Relaxed structures: LaNiGe3

In LaNiGe3, one Ge atom in 15 (5-fold site) was replaced by Al, Si or Sb. All runs used one cell of 25 atoms, in which the atoms and the lattice relaxed.

LaNiGe3 (I4mm), relaxed in r2SCAN:
{"group": "I4mm", "cell": {"a": 4.406, "c": 9.681}, "sites": [["Ge", "2a", 0, 0, 0.5808], ["Ge", "4b", 0, 0.5, 0.242], ["La", "2a", 0, 0, 0], ["Ni", "2a", 0, 0, 0.3379]]}

LaNiGe3 (I4mm), relaxed in PBEsol:
{"group": "I4mm", "cell": {"a": 4.368, "c": 9.604}, "sites": [["Ge", "2a", 0, 0, 0.5802], ["Ge", "4b", 0, 0.5, 0.2423], ["La", "2a", 0, 0, 0.9996], ["Ni", "2a", 0, 0, 0.3383]]}

LaNiGe3 (I4mm), relaxed in HSE06:
{"group": "I4mm", "cell": {"a": 4.393, "c": 9.671}, "sites": [["Ge", "2a", 0, 0, 0.581], ["Ge", "4b", 0, 0.5, 0.2419], ["La", "2a", 0, 0, 0], ["Ni", "2a", 0, 0, 0.3378]]}

Al substituting for Ge (5-fold site) in LaNiGe3 (I4mm), 1 in 15, relaxed in r2SCAN:
{"group": "I4", "cell": {"a": 9.839, "c": 9.708}, "sites": [["Al", "2a", 0, 0, 0.6155], ["Ge", "4b", 0, 0.5, 0.4585], ["Ge", "8c", 0.0994, 0.1996, 0.9573], ["Ge", "8c", 0.0996, 0.7, 0.1194], ["Ge", "8c", 0.0998, 0.1992, 0.4583], ["La", "2a", 0, 0, 0.2019], ["La", "8c", 0.1016, 0.6989, 0.7019], ["Ni", "2a", 0, 0, 0.8609], ["Ni", "8c", 0.1005, 0.6981, 0.3609]]}

Al substituting for Ge (5-fold site) in LaNiGe3 (I4mm), 1 in 15, relaxed in PBEsol:
{"group": "I4", "cell": {"a": 9.755, "c": 9.629}, "sites": [["Al", "2a", 0, 0, 0.6172], ["Ge", "4b", 0, 0.5, 0.4582], ["Ge", "8c", 0.0995, 0.1997, 0.9569], ["Ge", "8c", 0.0998, 0.1992, 0.458], ["Ge", "8c", 0.0998, 0.7001, 0.1198], ["La", "2a", 0, 0, 0.2022], ["La", "8c", 0.1016, 0.6984, 0.7021], ["Ni", "2a", 0, 0, 0.8613], ["Ni", "8c", 0.1003, 0.6984, 0.3606]]}

Al substituting for Ge (5-fold site) in LaNiGe3 (I4mm), 1 in 15, relaxed in HSE06:
{"group": "I4", "cell": {"a": 9.81, "c": 9.696}, "sites": [["Al", "2a", 0, 0, 0.6169], ["Ge", "4b", 0, 0.5, 0.4586], ["Ge", "8c", 0.0994, 0.1996, 0.9572], ["Ge", "8c", 0.0996, 0.7002, 0.1191], ["Ge", "8c", 0.1001, 0.1997, 0.4582], ["La", "2a", 0, 0, 0.202], ["La", "8c", 0.1015, 0.6986, 0.7016], ["Ni", "2a", 0, 0, 0.8615], ["Ni", "8c", 0.1003, 0.6982, 0.3611]]}

Si substituting for Ge (5-fold site) in LaNiGe3 (I4mm), 1 in 15, relaxed in r2SCAN:
{"group": "I4", "cell": {"a": 9.832, "c": 9.653}, "sites": [["Ge", "4b", 0, 0.5, 0.4583], ["Ge", "8c", 0.0979, 0.1957, 0.4603], ["Ge", "8c", 0.0994, 0.6998, 0.1189], ["Ge", "8c", 0.1004, 0.1997, 0.9571], ["La", "2a", 0, 0, 0.1986], ["La", "8c", 0.1004, 0.7009, 0.7013], ["Ni", "2a", 0, 0, 0.8542], ["Ni", "8c", 0.0996, 0.7007, 0.3622], ["Si", "2a", 0, 0, 0.618]]}

Si substituting for Ge (5-fold site) in LaNiGe3 (I4mm), 1 in 15, relaxed in PBEsol:
{"group": "I4", "cell": {"a": 9.745, "c": 9.582}, "sites": [["Ge", "4b", 0, 0.5, 0.4579], ["Ge", "8c", 0.0981, 0.1962, 0.46], ["Ge", "8c", 0.0995, 0.6999, 0.1195], ["Ge", "8c", 0.1003, 0.1996, 0.9568], ["La", "2a", 0, 0, 0.1994], ["La", "8c", 0.1003, 0.7009, 0.7015], ["Ni", "2a", 0, 0, 0.8543], ["Ni", "8c", 0.0997, 0.7006, 0.3618], ["Si", "2a", 0, 0, 0.6187]]}

Si substituting for Ge (5-fold site) in LaNiGe3 (I4mm), 1 in 15, relaxed in HSE06:
{"group": "I4", "cell": {"a": 9.801, "c": 9.647}, "sites": [["Ge", "4b", 0, 0.5, 0.4583], ["Ge", "8c", 0.098, 0.196, 0.4603], ["Ge", "8c", 0.0993, 0.6998, 0.1187], ["Ge", "8c", 0.1004, 0.1996, 0.9573], ["La", "2a", 0, 0, 0.1987], ["La", "8c", 0.1002, 0.7012, 0.7012], ["Ni", "2a", 0, 0, 0.8543], ["Ni", "8c", 0.0996, 0.7008, 0.3623], ["Si", "2a", 0, 0, 0.6182]]}

Sb substituting for Ge (5-fold site) in LaNiGe3 (I4mm), 1 in 15, relaxed in r2SCAN:
{"group": "I4", "cell": {"a": 9.947, "c": 9.716}, "sites": [["Ge", "4b", 0, 0.5, 0.4577], ["Ge", "8c", 0.0984, 0.2007, 0.9597], ["Ge", "8c", 0.1019, 0.7019, 0.1205], ["Ge", "8c", 0.1055, 0.2109, 0.4531], ["La", "2a", 0, 0, 0.2035], ["La", "8c", 0.0991, 0.6943, 0.6969], ["Ni", "2a", 0, 0, 0.874], ["Ni", "8c", 0.101, 0.6985, 0.3635], ["Sb", "2a", 0, 0, 0.6192]]}

Sb substituting for Ge (5-fold site) in LaNiGe3 (I4mm), 1 in 15, relaxed in PBEsol:
{"group": "I4", "cell": {"a": 9.852, "c": 9.643}, "sites": [["Ge", "4b", 0, 0.5, 0.4578], ["Ge", "8c", 0.0985, 0.2008, 0.9593], ["Ge", "8c", 0.1016, 0.7017, 0.1213], ["Ge", "8c", 0.1053, 0.2103, 0.4524], ["La", "2a", 0, 0, 0.2034], ["La", "8c", 0.0992, 0.6949, 0.6975], ["Ni", "2a", 0, 0, 0.8735], ["Ni", "8c", 0.1007, 0.6986, 0.3631], ["Sb", "2a", 0, 0, 0.6198]]}

Sb substituting for Ge (5-fold site) in LaNiGe3 (I4mm), 1 in 15, relaxed in HSE06:
{"group": "I4", "cell": {"a": 9.909, "c": 9.715}, "sites": [["Ge", "4b", 0, 0.5, 0.4578], ["Ge", "8c", 0.0984, 0.2008, 0.9595], ["Ge", "8c", 0.1021, 0.7019, 0.1205], ["Ge", "8c", 0.1053, 0.2103, 0.4533], ["La", "2a", 0, 0, 0.2026], ["La", "8c", 0.0991, 0.6943, 0.6967], ["Ni", "2a", 0, 0, 0.874], ["Ni", "8c", 0.1009, 0.6985, 0.3637], ["Sb", "2a", 0, 0, 0.6195]]}
